Relaxed structures: Pd6AlSb

The Al and Sb atoms of Pd6AlSb were arranged in different patterns on the sites that they share. All patterns used one cell of 24 atoms with 6 of these sites, and the atoms and the lattice relaxed.

Pd6AlSb (P4/mmm), relaxed in r2SCAN:
{"group": "P4/mmm", "cell": {"a": 3.945, "c": 7.887}, "sites": [["Al", "1c", 0.5, 0.5, 0], ["Pd", "1a", 0, 0, 0], ["Pd", "1b", 0, 0, 0.5], ["Pd", "4i", 0, 0.5, 0.2406], ["Sb", "1d", 0.5, 0.5, 0.5]]}

Pd6AlSb (started in P4/mmm), relaxed in PBEsol (doubtful: it relaxed to a cell whose proportions differ from the given one's by over 8%):
{"group": "Cmmm", "cell": {"a": 5.542, "b": 5.543, "c": 7.831}, "sites": [["Al", "2b", 0, 0.5, 0], ["Pd", "2a", 0, 0, 0], ["Pd", "2d", 0, 0, 0.5], ["Pd", "8m", 0.25, 0.25, 0.2413], ["Sb", "2c", 0, 0.5, 0.5]]}

Pd6AlSb (Cmmm), relaxed in PBEsol (doubtful: it relaxed to a cell whose proportions differ from the given one's by over 8%):
{"group": "Cmmm", "cell": {"a": 5.544, "b": 16.611, "c": 7.838}, "sites": [["Al", "2c", 0, 0.5, 0.5], ["Al", "4i", 0, 0.1653, 0], ["Pd", "2a", 0, 0, 0], ["Pd", "2d", 0, 0, 0.5], ["Pd", "4i", 0, 0.3321, 0], ["Pd", "4j", 0, 0.3365, 0.5], ["Pd", "8m", 0.25, 0.25, 0.2409], ["Pd", "16r", 0.2494, 0.0831, 0.2502], ["Sb", "2b", 0, 0.5, 0], ["Sb", "4j", 0, 0.1691, 0.5]]}
